Relaxed structures: MnO2

In MnO2, one Mn atom in 8 was replaced by V or Sn. All runs used one cell of 24 atoms, in which the atoms and the lattice relaxed.

MnO2 (P42/mnm), spin-polarized, relaxed in PBEsol:
{"group": "P4_2/mnm", "cell": {"a": 4.371, "c": 2.829}, "sites": [["Mn", "2a", 0, 0, 0], ["O", "4f", 0.1965, 0.8035, 0.5]]}

V substituting for Mn in MnO2 (P42/mnm), 1 in 8, spin-polarized, relaxed in PBEsol:
{"group": "Immm", "cell": {"a": 6.216, "b": 6.233, "c": 11.27}, "sites": [["Mn", "2c", 0, 0, 0.5], ["Mn", "4i", 0, 0, 0.2507], ["Mn", "4j", 0, 0.5, 0.1249], ["Mn", "4j", 0, 0.5, 0.3738], ["O", "4e", 0.1956, 0.5, 0.5], ["O", "4f", 0.1969, 0.5, 0], ["O", "8l", 0, 0.1969, 0.1238], ["O", "8l", 0, 0.1971, 0.375], ["O", "8m", 0.1974, 0.5, 0.2496], ["V", "2a", 0, 0, 0]]}

Sn substituting for Mn in MnO2 (P42/mnm), 1 in 8, spin-polarized, relaxed in PBEsol:
{"group": "Immm", "cell": {"a": 6.236, "b": 6.272, "c": 11.561}, "sites": [["Mn", "2c", 0, 0, 0.5], ["Mn", "4i", 0, 0, 0.2561], ["Mn", "4j", 0, 0.5, 0.1273], ["Mn", "4j", 0, 0.5, 0.3728], ["O", "4g", 0, 0.318, 0], ["O", "4h", 0, 0.3063, 0.5], ["O", "8l", 0, 0.3042, 0.25], ["O", "8m", 0.1961, 0, 0.3767], ["O", "8m", 0.2026, 0, 0.1369], ["Sn", "2a", 0, 0, 0]]}

Sn substituting for Mn in MnO2 (P42/mnm), 1 in 8, spin-polarized, relaxed in r2SCAN:
{"group": "Immm", "cell": {"a": 6.255, "b": 6.29, "c": 11.637}, "sites": [["Mn", "2c", 0, 0, 0.5], ["Mn", "4i", 0, 0, 0.2552], ["Mn", "4j", 0, 0.5, 0.1263], ["Mn", "4j", 0, 0.5, 0.3722], ["O", "4g", 0, 0.3172, 0], ["O", "4h", 0, 0.3068, 0.5], ["O", "8l", 0, 0.305, 0.2496], ["O", "8m", 0.1951, 0, 0.3766], ["O", "8m", 0.2014, 0, 0.1355], ["Sn", "2a", 0, 0, 0]]}
